Relaxed structures: BaSrCrO4

Films of BaSrCrO4 with (010) faces were cut to different thicknesses. Each has the bulk's composition, and bare surfaces. Indices refer to the conventional cell of the ordered crystal (P21/m). The in-plane lattice was held at the bulk's, and all atoms relaxed.

BaSrCrO4 (P21/m), spin-polarized, relaxed in PBEsol:
{"group": "P2_1/m", "cell": {"a": 5.883, "b": 5.768, "c": 7.172, "beta": 108.62}, "sites": [["Ba", "2e", 0.2143, 0.75, 0.4314], ["Cr", "2e", 0.2477, 0.25, 0.1868], ["O", "2e", 0.0655, 0.25, 0.3402], ["O", "2e", 0.0805, 0.25, 0.9385], ["O", "4f", 0.4579, 0.0187, 0.2382], ["Sr", "2e", 0.3019, 0.75, 0.9589]]}

BaSrCrO4 (P21/m), spin-polarized, relaxed in r2SCAN:
{"group": "P2_1/m", "cell": {"a": 5.891, "b": 5.853, "c": 7.26, "beta": 108.82}, "sites": [["Ba", "2e", 0.2099, 0.75, 0.4302], ["Cr", "2e", 0.2512, 0.25, 0.1881], ["O", "2e", 0.0655, 0.25, 0.3376], ["O", "2e", 0.0841, 0.25, 0.941], ["O", "4f", 0.4576, 0.0189, 0.2387], ["Sr", "2e", 0.3033, 0.75, 0.9614]]}

The (010) surface of BaSrCrO4 (P21/m), 5.8 Å film, spin-polarized, relaxed in HSE06:
14
Lattice="7.2083 -0.0012 0 -1.8888 5.5978 0 0 0 18.552" pbc="T T F"
O 1.099 2.934 6.79
O 6.851 0.537 7.746
Ba 2.746 4.737 7.764
Cr 1.047 1.594 7.867
Sr -0.783 4.083 8.078
O 2.438 0.501 8.176
O 4.517 3.137 9.129
O 0.802 2.46 9.423
O 2.882 5.095 10.376
Sr 6.102 1.513 10.475
Cr 4.272 4.003 10.685
Ba 2.574 0.859 10.788
O -1.532 5.06 10.806
O 4.221 2.663 11.762

The (010) surface of BaSrCrO4 (P21/m), 5.8 Å film, spin-polarized, relaxed in PBEsol:
14
Lattice="7.1721 0 0 -1.8785 5.575 0 0 0 18.552" pbc="T T F"
O 0.995 2.922 6.776
Ba 2.685 4.635 7.835
O 6.734 0.562 7.874
Cr 0.997 1.595 7.863
O 2.414 0.519 8.148
Sr -0.815 4.099 8.157
O 4.446 3.062 9.14
O 0.847 2.513 9.412
Sr 6.108 1.476 10.395
O 2.88 5.056 10.404
Ba 2.609 0.94 10.717
Cr 4.297 3.98 10.689
O -1.44 5.013 10.678
O 4.299 2.653 11.776

The (010) surface of BaSrCrO4 (P21/m), 5.8 Å film, spin-polarized, relaxed in r2SCAN:
14
Lattice="7.2597 0.0008 0 -1.9008 5.5758 0 0 0 18.552" pbc="T T F"
O 1.03 2.932 6.763
Ba 2.72 4.673 7.798
O 6.836 0.579 7.851
Cr 1.021 1.606 7.866
O 2.43 0.515 8.139
Sr -0.832 4.083 8.118
O 4.508 3.053 9.135
O 0.851 2.524 9.417
Sr 6.191 1.494 10.434
O 2.929 5.062 10.413
Cr 4.338 3.971 10.686
O -1.477 4.997 10.701
Ba 2.639 0.904 10.754
O 4.329 2.645 11.789

The (010) surface of BaSrCrO4 (P21/m), 8.7 Å film, spin-polarized, relaxed in HSE06:
21
Lattice="7.2083 -0.0012 0 -1.8888 5.5978 0 0 0 21.4359" pbc="T T F"
O 0.999 2.821 6.645
O 6.754 0.34 7.565
Cr 0.925 1.441 7.677
Ba 2.588 4.617 7.802
O 2.341 0.396 8.027
Sr -0.888 3.946 8.022
O 0.696 2.383 9.194
O 4.388 3.002 9.309
Ba 2.546 1.175 10.718
Sr 6.269 1.569 10.718
Cr 4.351 4.068 10.718
O -1.371 4.963 10.718
O 2.951 5.142 10.718
O 4.388 3.002 12.126
O 0.696 2.383 12.242
O 2.341 0.396 13.409
Sr -0.888 3.946 13.414
Ba 2.588 4.617 13.634
Cr 0.925 1.441 13.759
O 6.754 0.34 13.871
O 0.999 2.821 14.791

The (010) surface of BaSrCrO4 (P21/m), 8.7 Å film, spin-polarized, relaxed in PBEsol:
21
Lattice="7.1721 0 0 -1.8785 5.575 0 0 0 21.4359" pbc="T T F"
O 0.931 2.804 6.694
O 6.666 0.374 7.768
Cr 0.903 1.444 7.758
Ba 2.546 4.543 7.935
O 2.329 0.402 8.071
Sr -0.892 3.946 8.077
O 0.759 2.454 9.249
O 4.39 2.946 9.325
Ba 2.578 1.186 10.718
Sr 6.277 1.53 10.718
Cr 4.364 4.039 10.718
O -1.311 4.926 10.718
O 2.934 5.09 10.718
O 4.39 2.946 12.111
O 0.759 2.454 12.187
O 2.329 0.402 13.364
Sr -0.892 3.946 13.359
Ba 2.546 4.543 13.501
O 6.666 0.374 13.668
Cr 0.903 1.444 13.678
O 0.931 2.804 14.741

The (010) surface of BaSrCrO4 (P21/m), 8.7 Å film, spin-polarized, relaxed in r2SCAN:
21
Lattice="7.2597 0.0008 0 -1.9008 5.5758 0 0 0 21.4359" pbc="T T F"
O 0.949 2.807 6.644
O 6.759 0.386 7.729
Cr 0.919 1.453 7.722
Ba 2.576 4.562 7.878
O 2.345 0.401 8.033
Sr -0.913 3.934 8.038
O 0.77 2.456 9.222
O 4.441 2.941 9.313
Ba 2.607 1.167 10.718
Sr 6.369 1.54 10.718
Cr 4.411 4.024 10.718
O -1.343 4.909 10.718
O 2.991 5.092 10.718
O 4.441 2.941 12.123
O 0.77 2.456 12.214
O 2.345 0.401 13.402
Sr -0.913 3.934 13.398
Ba 2.576 4.562 13.558
O 6.759 0.386 13.707
Cr 0.919 1.453 13.714
O 0.949 2.807 14.792

The (010) surface of BaSrCrO4 (P21/m), 11.5 Å film, spin-polarized, relaxed in HSE06:
28
Lattice="7.2083 -0.0012 0 -1.8888 5.5978 0 0 0 24.3198" pbc="T T F"
O 1.292 2.886 6.699
O 7.092 0.285 7.25
Cr 1.15 1.437 7.631
Ba 2.886 4.799 7.597
Sr -0.618 3.936 7.991
O 2.569 0.423 8.056
O 4.54 3.116 9.124
O 0.723 2.2 9.204
O 3.096 5.257 10.434
Ba 2.7 1.165 10.615
Cr 4.44 4.124 10.552
O -1.25 4.97 10.798
Sr 6.406 1.608 10.925
O 4.366 2.993 11.906
O 0.954 2.604 12.414
Sr -1.086 3.989 13.395
O 6.569 0.626 13.522
Ba 2.619 4.432 13.705
Cr 0.88 1.473 13.768
O 2.224 0.34 13.886
O 4.597 3.396 15.116
O 0.779 2.481 15.196
Sr 5.938 1.661 16.329
O 2.75 5.174 16.264
Ba 2.433 0.797 16.723
Cr 4.169 4.16 16.689
O -1.772 5.312 17.07
O 4.027 2.71 17.621

The (010) surface of BaSrCrO4 (P21/m), 11.5 Å film, spin-polarized, relaxed in PBEsol:
28
Lattice="7.1721 0 0 -1.8785 5.575 0 0 0 24.3198" pbc="T T F"
O 1.193 2.863 6.755
O 6.95 0.304 7.464
Cr 1.091 1.44 7.735
Ba 2.801 4.709 7.756
O 2.521 0.42 8.127
Sr -0.669 3.936 8.085
O 4.505 3.03 9.213
O 0.758 2.281 9.292
O 3.033 5.195 10.508
Cr 4.416 4.102 10.61
Ba 2.681 1.179 10.674
O -1.24 4.969 10.803
Sr 6.343 1.584 10.913
O 4.374 2.963 11.962
O 0.92 2.612 12.357
Sr -1.049 3.991 13.407
O 6.534 0.606 13.517
Ba 2.613 4.396 13.646
Cr 0.877 1.473 13.71
O 2.26 0.38 13.812
O 4.536 3.294 15.028
O 0.789 2.545 15.107
Sr 5.962 1.639 16.235
O 2.773 5.155 16.193
Ba 2.493 0.866 16.564
Cr 4.202 4.135 16.585
O -1.657 5.271 16.856
O 4.1 2.712 17.565

The (010) surface of BaSrCrO4 (P21/m), 11.5 Å film, spin-polarized, relaxed in r2SCAN:
28
Lattice="7.2597 0.0008 0 -1.9008 5.5758 0 0 0 24.3198" pbc="T T F"
O 1.208 2.858 6.685
O 7.027 0.327 7.442
Cr 1.106 1.449 7.694
Ba 2.82 4.712 7.707
Sr -0.696 3.923 8.005
O 2.533 0.416 8.075
O 0.786 2.312 9.249
O 4.568 3.025 9.185
O 3.092 5.194 10.506
Cr 4.474 4.089 10.593
Ba 2.715 1.156 10.669
O -1.269 4.959 10.785
Sr 6.44 1.603 10.88
O 4.427 2.962 11.957
O 0.932 2.615 12.363
Sr -1.081 3.973 13.44
O 6.628 0.617 13.534
Cr 0.885 1.488 13.727
Ba 2.644 4.421 13.651
O 2.267 0.383 13.814
O 0.79 2.551 15.135
O 4.573 3.265 15.07
O 2.826 5.161 16.245
Sr 6.055 1.654 16.315
Ba 2.539 0.865 16.613
Cr 4.252 4.128 16.626
O -1.668 5.25 16.878
O 4.151 2.719 17.635

The (010) surface of BaSrCrO4 (P21/m), 14.4 Å film, spin-polarized, relaxed in HSE06:
35
Lattice="7.2083 -0.0012 0 -1.8888 5.5978 0 0 0 27.2037" pbc="T T F"
O 1.104 2.889 6.589
O 6.88 0.344 7.313
Cr 0.996 1.474 7.57
Ba 2.703 4.73 7.621
Sr -0.798 3.979 7.934
O 2.419 0.446 7.959
O 0.676 2.327 9.123
O 4.438 3.058 9.166
O 2.966 5.211 10.46
Ba 2.591 1.164 10.559
Cr 4.36 4.135 10.563
O -1.37 5.042 10.586
Sr 6.275 1.635 10.716
O 4.342 3.028 11.947
O 0.776 2.479 12.271
O 2.2 0.248 13.602
O 6.527 0.403 13.602
Cr 0.807 1.315 13.602
Sr -1.161 3.817 13.602
Ba 2.501 4.323 13.602
O 0.776 2.479 14.933
O 4.342 3.028 15.257
Sr 6.275 1.635 16.488
Ba 2.591 1.164 16.645
Cr 4.36 4.135 16.64
O -1.37 5.042 16.617
O 2.966 5.211 16.744
O 4.438 3.058 18.038
O 0.676 2.327 18.081
O 2.419 0.446 19.245
Sr -0.798 3.979 19.27
Cr 0.996 1.474 19.633
Ba 2.703 4.73 19.583
O 6.88 0.344 19.891
O 1.104 2.889 20.615

The (010) surface of BaSrCrO4 (P21/m), 14.4 Å film, spin-polarized, relaxed in PBEsol:
35
Lattice="7.1721 0 0 -1.8785 5.575 0 0 0 27.2037" pbc="T T F"
O 1.012 2.866 6.7
O 6.748 0.4 7.645
Cr 0.96 1.489 7.74
Ba 2.63 4.625 7.862
O 2.389 0.451 8.086
Sr -0.83 3.991 8.066
O 0.767 2.445 9.261
O 4.429 3.004 9.28
O 2.94 5.151 10.601
Ba 2.608 1.174 10.679
Sr 6.263 1.6 10.731
Cr 4.367 4.107 10.673
O -1.326 5.019 10.671
O 4.364 2.96 12.022
O 0.771 2.494 12.286
O 2.239 0.279 13.602
O 6.507 0.371 13.602
Cr 0.81 1.303 13.602
Sr -1.095 3.812 13.602
Ba 2.518 4.305 13.602
O 0.771 2.494 14.918
O 4.364 2.96 15.182
Ba 2.608 1.174 16.525
Sr 6.263 1.6 16.472
Cr 4.367 4.107 16.53
O -1.326 5.019 16.533
O 2.94 5.151 16.603
O 0.767 2.445 17.943
O 4.429 3.004 17.923
O 2.389 0.451 19.118
Sr -0.83 3.991 19.138
Ba 2.63 4.625 19.342
Cr 0.96 1.489 19.463
O 6.748 0.4 19.559
O 1.012 2.866 20.504

The (010) surface of BaSrCrO4 (P21/m), 14.4 Å film, spin-polarized, relaxed in r2SCAN:
35
Lattice="7.2597 0.0008 0 -1.9008 5.5758 0 0 0 27.2037" pbc="T T F"
O 1.027 2.868 6.612
O 6.835 0.418 7.585
Cr 0.975 1.499 7.671
Ba 2.654 4.639 7.773
O 2.403 0.45 8.008
Sr -0.853 3.98 7.982
O 0.782 2.458 9.195
O 4.48 3 9.224
Ba 2.641 1.152 10.643
Cr 4.417 4.09 10.629
O -1.353 5 10.632
O 2.996 5.15 10.569
Sr 6.358 1.609 10.687
O 4.417 2.959 11.994
O 0.79 2.488 12.266
O 2.25 0.278 13.602
O 6.599 0.392 13.602
Cr 0.824 1.321 13.602
Sr -1.122 3.803 13.602
Ba 2.553 4.332 13.602
O 0.79 2.488 14.938
O 4.417 2.959 15.209
Sr 6.358 1.609 16.516
Ba 2.641 1.152 16.561
Cr 4.417 4.09 16.575
O -1.353 5 16.571
O 2.996 5.15 16.635
O 0.782 2.458 18.009
O 4.48 3 17.98
O 2.403 0.45 19.196
Sr -0.853 3.98 19.222
Ba 2.654 4.639 19.43
Cr 0.975 1.499 19.532
O 6.835 0.418 19.618
O 1.027 2.868 20.592
